Relaxed structures: NbCrC

Films of NbCrC with (100) faces were cut to different thicknesses. Each has the bulk's composition, and bare surfaces. Indices refer to the conventional cell of the ordered crystal (P4/nmm). The in-plane lattice was held at the bulk's, and all atoms relaxed.

The (100) surface of NbCrC (P4/nmm), 4.6 Å film, spin-polarized, relaxed in PBEsol (VASP) (doubtful):
9
Lattice="3.0968 0 0 0 7.0883 0 0 0 16.0967" pbc="T T F"
C 1.548 6.028 6.48
Nb 1.548 0.978 6.613
Cr 1.548 4.136 6.682
C 0 1.072 8.048
Cr 0 3.095 8.048
Nb 0 5.973 8.048
Cr 1.548 4.136 9.415
Nb 1.548 0.978 9.484
C 1.548 6.028 9.616

The (100) surface of NbCrC (P4/nmm), 6.2 Å film, spin-polarized, relaxed in PBEsol (VASP):
12
Lattice="3.0968 0 0 0 7.0883 0 0 0 17.6451" pbc="T T F"
Nb 1.548 0.951 6.549
C 1.548 5.979 6.523
Cr 1.548 4.104 6.713
C 0 1.067 7.956
Cr 0 3.053 8.03
Nb 0 5.977 8.112
Nb 1.548 1.111 9.533
Cr 1.548 4.035 9.616
C 1.548 6.021 9.689
Cr 0 2.984 10.932
C 0 1.109 11.122
Nb 0 6.137 11.097

The (100) surface of NbCrC (P4/nmm), 7.7 Å film, relaxed in PBEsol (VASP):
15
Lattice="3.0968 0 0 0 7.0883 0 0 0 19.1934" pbc="T T F"
C 1.548 5.996 6.482
Nb 1.548 0.972 6.599
Cr 1.548 4.114 6.746
C 0 1.093 7.991
Nb 0 5.985 8.045
Cr 0 3.075 8.069
Nb 1.548 1.089 9.597
Cr 1.548 4.105 9.597
C 1.548 6.025 9.597
Cr 0 3.075 11.124
Nb 0 5.985 11.149
C 0 1.093 11.202
Cr 1.548 4.114 12.447
Nb 1.548 0.972 12.595
C 1.548 5.996 12.711
